Relaxed structures: Ta2Pt

Films of Ta2Pt were cut with (001), (110) or (101) faces. Each has the bulk's composition, and bare surfaces. Indices refer to the conventional cell of the ordered crystal (I4/mmm). On the cubic axes of the simpler crystal in which Ta and Pt aren't told apart, (001) is of the type {100}, (110) is of the type {100} and (101) is of the type {331}. The in-plane lattice was held at the bulk's, and all atoms relaxed.

The (001) surface of Ta2Pt (I4/mmm), 12.7 Å film, relaxed in r2SCAN (VASP):
6
Lattice="2.8247 0 0 0 2.8247 0 0 0 23.4048" pbc="T T F"
Ta 0 0 6.497
Pt 1.412 1.412 8.496
Ta 0 0 10.568
Ta 1.412 1.412 12.837
Pt 0 0 14.909
Ta 1.412 1.412 16.908

The (001) surface of Ta2Pt (I4/mmm), 12.7 Å film, relaxed in PBEsol (Quantum ESPRESSO):
6
Lattice="2.8031 0 0 0 2.8031 0 0 0 23.4048" pbc="T T F"
Ta 0 0 6.525
Pt 1.402 1.402 8.513
Ta 0 0 10.572
Ta 1.402 1.402 12.832
Pt 0 0 14.892
Ta 1.402 1.402 16.88

The (110) surface of Ta2Pt (I4/mmm), 9.9 Å film, relaxed in r2SCAN (VASP):
15
Lattice="6.6686 -0.0023 0 -1.1952 3.8118 0 0 0 20.9343" pbc="T T F"
Ta 1.913 0.6 6.471
Ta 3.56 3.21 6.471
Pt -0.598 1.906 6.584
Ta 4.098 1.285 8.417
Ta 1.376 2.525 8.417
Pt 0 0 8.513
Ta 1.947 0.61 10.467
Pt -0.598 1.906 10.467
Ta 3.527 3.199 10.467
Pt 0 0 12.422
Ta 4.098 1.285 12.517
Ta 1.376 2.525 12.517
Pt -0.598 1.906 14.35
Ta 1.913 0.6 14.463
Ta 3.56 3.21 14.463

The (110) surface of Ta2Pt (I4/mmm), 9.9 Å film, relaxed in PBEsol (Quantum ESPRESSO):
15
Lattice="6.6225 -0.0008 0 -1.186 3.7827 0 0 0 20.9343" pbc="T T F"
Ta 1.918 0.601 6.487
Ta 3.519 3.181 6.487
Pt -0.593 1.891 6.611
Ta 4.068 1.276 8.428
Ta 1.368 2.506 8.428
Pt 0 0 8.523
Ta 1.935 0.607 10.467
Pt -0.593 1.891 10.467
Ta 3.502 3.175 10.467
Pt 0 0 12.412
Ta 4.068 1.276 12.506
Ta 1.368 2.506 12.506
Pt -0.593 1.891 14.323
Ta 1.918 0.601 14.448
Ta 3.519 3.181 14.448

The (101) surface of Ta2Pt (I4/mmm), 13.7 Å film, relaxed in r2SCAN (VASP):
15
Lattice="6.6686 -0.0016 0 -0.5976 2.7608 0 0 0 25.8106" pbc="T T F"
Ta 4.471 0.968 6.673
Pt 0.352 0.076 7.404
Ta 2.356 1.955 8.175
Ta 5.218 1.129 9.235
Pt 1.248 0.27 10.147
Ta 3.132 2.123 11.074
Ta 5.889 1.275 11.934
Pt 1.791 0.388 12.905
Ta 3.763 2.26 13.877
Ta -0.148 1.413 14.737
Pt 2.334 0.505 15.664
Ta 4.434 2.405 16.576
Ta 0.628 1.581 17.635
Pt 3.23 0.699 18.407
Ta 5.181 2.567 19.137

The (101) surface of Ta2Pt (I4/mmm), 13.7 Å film, relaxed in PBEsol (Quantum ESPRESSO):
15
Lattice="6.6225 -0.0006 0 -0.593 2.7397 0 0 0 25.8106" pbc="T T F"
Ta 4.463 0.966 6.711
Pt 0.375 0.081 7.445
Ta 2.359 1.945 8.22
Ta 5.203 1.126 9.268
Pt 1.231 0.267 10.171
Ta 3.113 2.108 11.088
Ta 5.85 1.266 11.95
Pt 1.778 0.385 12.905
Ta 3.736 2.243 13.861
Ta -0.149 1.402 14.723
Pt 2.325 0.503 15.64
Ta 4.383 2.383 16.542
Ta 0.604 1.565 17.591
Pt 3.182 0.689 18.366
Ta 5.123 2.543 19.1
